Relaxed structures: VWRhPt

Shear strain was applied to VWRhPt between [100] and [001]. The strain is the decrease of the right angle between them, in hundredths of a radian. Indices refer to the conventional cell of the ordered crystal (Pmmm). On the tetragonal axes of the simpler crystal in which V and Rh aren't told apart, [001] is of the type <100> and [100] is of the type <001>. Only the atoms relaxed in the strained cells.

VWRhPt (Pmmm), relaxed in GAM (VASP):
{"group": "Pmmm", "cell": {"a": 3.806, "b": 3.876, "c": 3.94}, "sites": [["Pt", "1d", 0.5, 0, 0.5], ["Rh", "1g", 0, 0.5, 0.5], ["V", "1a", 0, 0, 0], ["W", "1f", 0.5, 0.5, 0]]}

VWRhPt (Pmmm), relaxed in HSEsol (our DFT code):
{"group": "Pmmm", "cell": {"a": 3.751, "b": 3.808, "c": 3.876}, "sites": [["Pt", "1d", 0.5, 0, 0.5], ["Rh", "1g", 0, 0.5, 0.5], ["V", "1a", 0, 0, 0], ["W", "1f", 0.5, 0.5, 0]]}

VWRhPt (Pmmm), +1.5% shear strain between [100] and [001], relaxed in r2SCAN (our DFT code):
{"group": "P2/m", "cell": {"a": 3.793, "b": 3.849, "c": 3.916, "beta": 90.86}, "sites": [["Pt", "1g", 0.5, 0, 0.5], ["Rh", "1f", 0, 0.5, 0.5], ["V", "1a", 0, 0, 0], ["W", "1e", 0.5, 0.5, 0]]}

VWRhPt (Pmmm), +1.5% shear strain between [100] and [001], relaxed in PBEsol (our DFT code):
{"group": "P2/m", "cell": {"a": 3.775, "b": 3.831, "c": 3.897, "beta": 90.86}, "sites": [["Pt", "1g", 0.5, 0, 0.5], ["Rh", "1f", 0, 0.5, 0.5], ["V", "1a", 0, 0, 0], ["W", "1e", 0.5, 0.5, 0]]}

VWRhPt (Pmmm), +1.5% shear strain between [100] and [001], relaxed in GAM (VASP):
{"group": "P2/m", "cell": {"a": 3.806, "b": 3.876, "c": 3.94, "beta": 90.86}, "sites": [["Pt", "1g", 0.5, 0, 0.5], ["Rh", "1f", 0, 0.5, 0.5], ["V", "1a", 0, 0, 0], ["W", "1e", 0.5, 0.5, 0]]}

VWRhPt (Pmmm), +1.5% shear strain between [100] and [001], relaxed in HSE06 (our DFT code):
{"group": "P2/m", "cell": {"a": 3.779, "b": 3.833, "c": 3.902, "beta": 90.86}, "sites": [["Pt", "1g", 0.5, 0, 0.5], ["Rh", "1f", 0, 0.5, 0.5], ["V", "1a", 0, 0, 0], ["W", "1e", 0.5, 0.5, 0]]}

VWRhPt (Pmmm), +1.5% shear strain between [100] and [001], relaxed in HSEsol (our DFT code):
{"group": "P2/m", "cell": {"a": 3.751, "b": 3.809, "c": 3.876, "beta": 90.86}, "sites": [["Pt", "1g", 0.5, 0, 0.5], ["Rh", "1f", 0, 0.5, 0.5], ["V", "1a", 0, 0, 0], ["W", "1e", 0.5, 0.5, 0]]}

VWRhPt (Pmmm), +3% shear strain between [100] and [001], relaxed in r2SCAN (our DFT code):
{"group": "P2/m", "cell": {"a": 3.793, "b": 3.849, "c": 3.917, "beta": 91.72}, "sites": [["Pt", "1g", 0.5, 0, 0.5], ["Rh", "1f", 0, 0.5, 0.5], ["V", "1a", 0, 0, 0], ["W", "1e", 0.5, 0.5, 0]]}

VWRhPt (Pmmm), +3% shear strain between [100] and [001], relaxed in PBEsol (our DFT code):
{"group": "P2/m", "cell": {"a": 3.775, "b": 3.831, "c": 3.897, "beta": 91.72}, "sites": [["Pt", "1g", 0.5, 0, 0.5], ["Rh", "1f", 0, 0.5, 0.5], ["V", "1a", 0, 0, 0], ["W", "1e", 0.5, 0.5, 0]]}

VWRhPt (Pmmm), +3% shear strain between [100] and [001], relaxed in GAM (VASP):
{"group": "P2/m", "cell": {"a": 3.806, "b": 3.876, "c": 3.94, "beta": 91.72}, "sites": [["Pt", "1g", 0.5, 0, 0.5], ["Rh", "1f", 0, 0.5, 0.5], ["V", "1a", 0, 0, 0], ["W", "1e", 0.5, 0.5, 0]]}

VWRhPt (Pmmm), +3% shear strain between [100] and [001], relaxed in HSE06 (our DFT code):
{"group": "P2/m", "cell": {"a": 3.779, "b": 3.833, "c": 3.902, "beta": 91.72}, "sites": [["Pt", "1g", 0.5, 0, 0.5], ["Rh", "1f", 0, 0.5, 0.5], ["V", "1a", 0, 0, 0], ["W", "1e", 0.5, 0.5, 0]]}

VWRhPt (Pmmm), +3% shear strain between [100] and [001], relaxed in HSEsol (our DFT code):
{"group": "P2/m", "cell": {"a": 3.752, "b": 3.809, "c": 3.877, "beta": 91.72}, "sites": [["Pt", "1g", 0.5, 0, 0.5], ["Rh", "1f", 0, 0.5, 0.5], ["V", "1a", 0, 0, 0], ["W", "1e", 0.5, 0.5, 0]]}

VWRhPt (Pmmm), +4.5% shear strain between [100] and [001], relaxed in r2SCAN (our DFT code):
{"group": "P2/m", "cell": {"a": 3.794, "b": 3.849, "c": 3.917, "beta": 92.58}, "sites": [["Pt", "1g", 0.5, 0, 0.5], ["Rh", "1f", 0, 0.5, 0.5], ["V", "1a", 0, 0, 0], ["W", "1e", 0.5, 0.5, 0]]}

VWRhPt (Pmmm), +4.5% shear strain between [100] and [001], relaxed in PBEsol (our DFT code):
{"group": "P2/m", "cell": {"a": 3.775, "b": 3.831, "c": 3.898, "beta": 92.58}, "sites": [["Pt", "1g", 0.5, 0, 0.5], ["Rh", "1f", 0, 0.5, 0.5], ["V", "1a", 0, 0, 0], ["W", "1e", 0.5, 0.5, 0]]}

VWRhPt (Pmmm), +4.5% shear strain between [100] and [001], relaxed in GAM (VASP):
{"group": "P2/m", "cell": {"a": 3.807, "b": 3.876, "c": 3.941, "beta": 92.58}, "sites": [["Pt", "1g", 0.5, 0, 0.5], ["Rh", "1f", 0, 0.5, 0.5], ["V", "1a", 0, 0, 0], ["W", "1e", 0.5, 0.5, 0]]}

VWRhPt (Pmmm), +4.5% shear strain between [100] and [001], relaxed in HSE06 (our DFT code):
{"group": "P2/m", "cell": {"a": 3.78, "b": 3.833, "c": 3.903, "beta": 92.58}, "sites": [["Pt", "1g", 0.5, 0, 0.5], ["Rh", "1f", 0, 0.5, 0.5], ["V", "1a", 0, 0, 0], ["W", "1e", 0.5, 0.5, 0]]}

VWRhPt (Pmmm), +4.5% shear strain between [100] and [001], relaxed in HSEsol (our DFT code):
{"group": "P2/m", "cell": {"a": 3.752, "b": 3.809, "c": 3.877, "beta": 92.58}, "sites": [["Pt", "1g", 0.5, 0, 0.5], ["Rh", "1f", 0, 0.5, 0.5], ["V", "1a", 0, 0, 0], ["W", "1e", 0.5, 0.5, 0]]}
